Trigonal CdIn2PbCl6 from first principles

This crystal was modelled from CaIn2PbCl6 (R3) by replacing Ca by Cd.

Structure relaxed by r2SCAN in our DFT code. Also run on that structure: the hybrid HSE06 (our DFT code). Relaxed separately: PBEsol (our DFT code).

Computing times, on virtual CPUs of a shared AMD EPYC server
Method | k-points | One run
r2SCAN (our DFT code) | 4×4×4 | 55 s on 1 CPU
PBEsol (our DFT code) | 4×4×4 | 29 s on 1 CPU
mBJ (VASP) | 4×4×4 | not given
DD-r2SCANH (VASP) | 2×2×2 | not given
HSE06 (our DFT code) | 2×2×2 | 49 s on 1 CPU
One run is the wall time to compute the 10-atom cell from scratch, at fixed geometry with those k-points, plus any analysis of its bands, orbitals and charges, which differs between methods. One run of DD-r2SCANH (VASP) leaves out the run for its permittivity.

Spin-orbit coupling is left out of the properties listed below, though the crystal holds Pb.

The crystal is trigonal (R3). Its primitive cell in POSCAR format:
CdIn2PbCl6
1.0
3.7952 2.1911 6.1637
-3.7952 2.1911 6.1637
0 -4.3823 6.1637
Cl Cd In Pb
6 1 2 1
Direct
0.3138 0.1627 0.7393
0.1627 0.7393 0.3138
0.7393 0.3138 0.1627
0.6774 0.8438 0.2096
0.8438 0.2096 0.6774
0.2096 0.6774 0.8438
0.002 0.002 0.002
0.7826 0.7826 0.7826
0.2805 0.2805 0.2805
0.5029 0.5029 0.5029

Band gap (eV): r2SCAN gives 3.04, HSE06 gives 3.54, PBEsol gives 2.39
Formation energy (eV/atom): r2SCAN gives −1.190, PBEsol gives −0.994
Volume per atom (Å³): r2SCAN gives 30.75, PBEsol gives 29.78
Mean static permittivity: PBEsol gives 19.9
Bulk modulus (GPa): PBEsol gives 24

In r2SCAN the gap is indirect; the valence edge is mainly In s and Cl p; the conduction edge is mainly Pb p and Cd s. The hybrid DD-r2SCANH in the program VASP disagrees on the band gap, giving 4.57 eV. Local-orbital vdW-DF in the program SIESTA disagrees on the volume per atom, giving 33.11 Å³. HLE17 in the program VASP has no result, as it failed a test of convergence.

At 0 K, r2SCAN finds no imaginary vibration at the zone centre.